Crystal record: CaPt2Al9 (P6/mmm)

CaPt2Al9 was modelled from CaCo2Al9 (P6/mmm) by replacing Co by Pt.

Method
The geometry is from PBE (VASP, 450 eV cutoff) under symmetry constraints. Values from the machine-learned potential SevenNet-l3i5 follow a separate relaxation.

Computing times, on virtual CPUs of a shared server
Method | k-points | One run
PBE (VASP) | 5×5×8 | 2.6 min on 1 CPU
SevenNet-l3i5 | n/a | under 1 s on 1 CPU
One run is the wall time to compute the 12-atom cell from scratch, at fixed geometry with those k-points, plus any analysis of its bands, orbitals and charges, which differs between methods.

A machine-learned potential finds that this structure, once disturbed, distorts and gains at least 8 meV per atom. The density of states is a broadened average over interpolated bands, and can be 20% or more from the value at the Fermi level itself.

Structure
data_CaPt2Al9
_symmetry_space_group_name_H-M 'P6/mmm'
_symmetry_Int_Tables_number 191
_cell_length_a 8.192
_cell_length_b 8.192
_cell_length_c 3.948
_cell_angle_alpha 90
_cell_angle_beta 90
_cell_angle_gamma 120
loop_
_atom_site_label
_atom_site_fract_x
_atom_site_fract_y
_atom_site_fract_z
Al1 0 0.5 0
Al2 0.2027 0.4053 0.5
Ca1 0 0 0
Pt1 0.3333 0.6667 0

Stability
At 0 K, SevenNet-l3i5 finds it unstable, with imaginary vibration at the zone centre (down to 46i cm⁻¹).

Properties
Formation energy (eV/atom): PBE gives −0.456, SevenNet-l3i5 gives −0.518
Volume per atom (Å³): PBE gives 19.12, SevenNet-l3i5 gives 18.85
Bulk modulus (GPa): SevenNet-l3i5 gives 84
Density of states within 0.4 eV of E_F (states/eV per atom): PBE gives 0.33

It has no band gap in PBE.